Relaxed structures: Zn4S3Se

In Zn4S3Se, every Zn atom was replaced by Cd or Hg. Each began in the structure of Zn4S3Se, and the atoms and the lattice relaxed within its symmetry.

Zn4S3Se (P3m1), relaxed in r2SCAN (our DFT code):
{"group": "P3m1", "cell": {"a": 3.857, "c": 12.635}, "sites": [["S", "1a", 0, 0, 0.6875], ["S", "1b", "1/3", "2/3", 0.4431], ["S", "1c", "2/3", "1/3", 0.9328], ["Se", "1a", 0, 0, 0.186], ["Zn", "1a", 0, 0, 0.5026], ["Zn", "1a", 0, 0, 0.9921], ["Zn", "1b", "1/3", "2/3", 0.2586], ["Zn", "1c", "2/3", "1/3", 0.7475]]}

Zn4S3Se (P3m1), relaxed in TPSS (VASP):
{"group": "P3m1", "cell": {"a": 3.871, "c": 12.664}, "sites": [["S", "1a", 0, 0, 0.6877], ["S", "1b", "1/3", "2/3", 0.4433], ["S", "1c", "2/3", "1/3", 0.9329], ["Se", "1a", 0, 0, 0.1859], ["Zn", "1a", 0, 0, 0.5025], ["Zn", "1a", 0, 0, 0.9918], ["Zn", "1b", "1/3", "2/3", 0.2586], ["Zn", "1c", "2/3", "1/3", 0.7473]]}

Zn4S3Se (P3m1), relaxed in vdW-DF-cx (SIESTA):
{"group": "P3m1", "cell": {"a": 3.848, "c": 12.619}, "sites": [["S", "1a", 0, 0, 0.6878], ["S", "1b", "1/3", "2/3", 0.444], ["S", "1c", "2/3", "1/3", 0.9321], ["Se", "1a", 0, 0, 0.1851], ["Zn", "1a", 0, 0, 0.5032], ["Zn", "1a", 0, 0, 0.9906], ["Zn", "1b", "1/3", "2/3", 0.2602], ["Zn", "1c", "2/3", "1/3", 0.747]]}

Cd4S3Se (P3m1), relaxed in r2SCAN (our DFT code):
{"group": "P3m1", "cell": {"a": 4.203, "c": 13.711}, "sites": [["Cd", "1a", 0, 0, 0.5021], ["Cd", "1a", 0, 0, 0.9919], ["Cd", "1b", "1/3", "2/3", 0.258], ["Cd", "1c", "2/3", "1/3", 0.7473], ["S", "1a", 0, 0, 0.6882], ["S", "1b", "1/3", "2/3", 0.4435], ["S", "1c", "2/3", "1/3", 0.9333], ["Se", "1a", 0, 0, 0.1857]]}

Cd4S3Se (P3m1), relaxed in TPSS (VASP):
{"group": "P3m1", "cell": {"a": 4.247, "c": 13.831}, "sites": [["Cd", "1a", 0, 0, 0.502], ["Cd", "1a", 0, 0, 0.9919], ["Cd", "1b", "1/3", "2/3", 0.2578], ["Cd", "1c", "2/3", "1/3", 0.7473], ["S", "1a", 0, 0, 0.6883], ["S", "1b", "1/3", "2/3", 0.4435], ["S", "1c", "2/3", "1/3", 0.9334], ["Se", "1a", 0, 0, 0.1859]]}

Cd4S3Se (P3m1), relaxed in vdW-DF-cx (SIESTA):
{"group": "P3m1", "cell": {"a": 4.17, "c": 13.619}, "sites": [["Cd", "1a", 0, 0, 0.5027], ["Cd", "1a", 0, 0, 0.9913], ["Cd", "1b", "1/3", "2/3", 0.2589], ["Cd", "1c", "2/3", "1/3", 0.747], ["S", "1a", 0, 0, 0.6884], ["S", "1b", "1/3", "2/3", 0.4439], ["S", "1c", "2/3", "1/3", 0.9327], ["Se", "1a", 0, 0, 0.1852]]}

Hg4S3Se (P3m1), relaxed in r2SCAN (our DFT code):
{"group": "P3m1", "cell": {"a": 4.235, "c": 13.858}, "sites": [["Hg", "1a", 0, 0, 0.5024], ["Hg", "1a", 0, 0, 0.9921], ["Hg", "1b", "1/3", "2/3", 0.2586], ["Hg", "1c", "2/3", "1/3", 0.7471], ["S", "1a", 0, 0, 0.6881], ["S", "1b", "1/3", "2/3", 0.4433], ["S", "1c", "2/3", "1/3", 0.9332], ["Se", "1a", 0, 0, 0.1853]]}

Hg4S3Se (P3m1), relaxed in TPSS (VASP):
{"group": "P3m1", "cell": {"a": 4.296, "c": 14.025}, "sites": [["Hg", "1a", 0, 0, 0.5021], ["Hg", "1a", 0, 0, 0.9922], ["Hg", "1b", "1/3", "2/3", 0.2579], ["Hg", "1c", "2/3", "1/3", 0.7471], ["S", "1a", 0, 0, 0.6883], ["S", "1b", "1/3", "2/3", 0.4432], ["S", "1c", "2/3", "1/3", 0.9335], ["Se", "1a", 0, 0, 0.1857]]}
